Relaxed structures: HfTiSi2

Films of HfTiSi2 with (010) faces were cut to different thicknesses. Each has the bulk's composition, and bare surfaces. Indices refer to the conventional cell of the ordered crystal (P21/m). The in-plane lattice was held at the bulk's, and all atoms relaxed.

The (010) surface of HfTiSi2 (P21/m), 3.7 Å film, relaxed in PBEsol (GPAW):
8
Lattice="6.6844 0.0001 0 -0.0918 5.1058 0 0 0 14.8422" pbc="T T F"
Si 0.1 3.09 6.356
Si 3.562 4.605 6.356
Hf 1.181 0.609 6.565
Ti 4.47 1.954 6.844
Ti 2.123 3.152 7.998
Hf 5.412 4.497 8.277
Si 3.031 0.501 8.486
Si 6.493 2.016 8.487

The (010) surface of HfTiSi2 (P21/m), 5.5 Å film, relaxed in PBEsol (GPAW):
12
Lattice="6.6844 0.0001 0 -0.0918 5.1058 0 0 0 16.6845" pbc="T T F"
Si 0.205 3.128 6.375
Si 3.526 4.506 6.386
Hf 1.178 0.598 6.583
Ti 4.48 1.976 6.733
Si 3.071 0.685 8.342
Si 6.396 1.877 8.342
Ti 2.136 3.134 8.342
Hf 5.427 4.475 8.342
Ti 4.48 1.976 9.951
Hf 1.178 0.598 10.102
Si 0.205 3.128 10.309
Si 3.526 4.506 10.299

The (010) surface of HfTiSi2 (P21/m), 7.4 Å film, relaxed in PBEsol (GPAW):
16
Lattice="6.6844 0.0001 0 -0.0918 5.1058 0 0 0 18.5267" pbc="T T F"
Si 0.177 3.099 6.399
Si 3.494 4.572 6.41
Hf 1.15 0.594 6.615
Ti 4.444 2.001 6.723
Ti 2.092 3.182 8.276
Hf 5.407 4.461 8.294
Si 3.068 0.755 8.372
Si 6.331 1.856 8.359
Hf 1.185 0.645 10.233
Si 0.261 3.25 10.168
Si 3.524 4.351 10.155
Ti 4.501 1.924 10.251
Ti 2.149 3.105 11.804
Hf 5.443 4.512 11.911
Si 3.099 0.534 12.117
Si 6.415 2.007 12.128
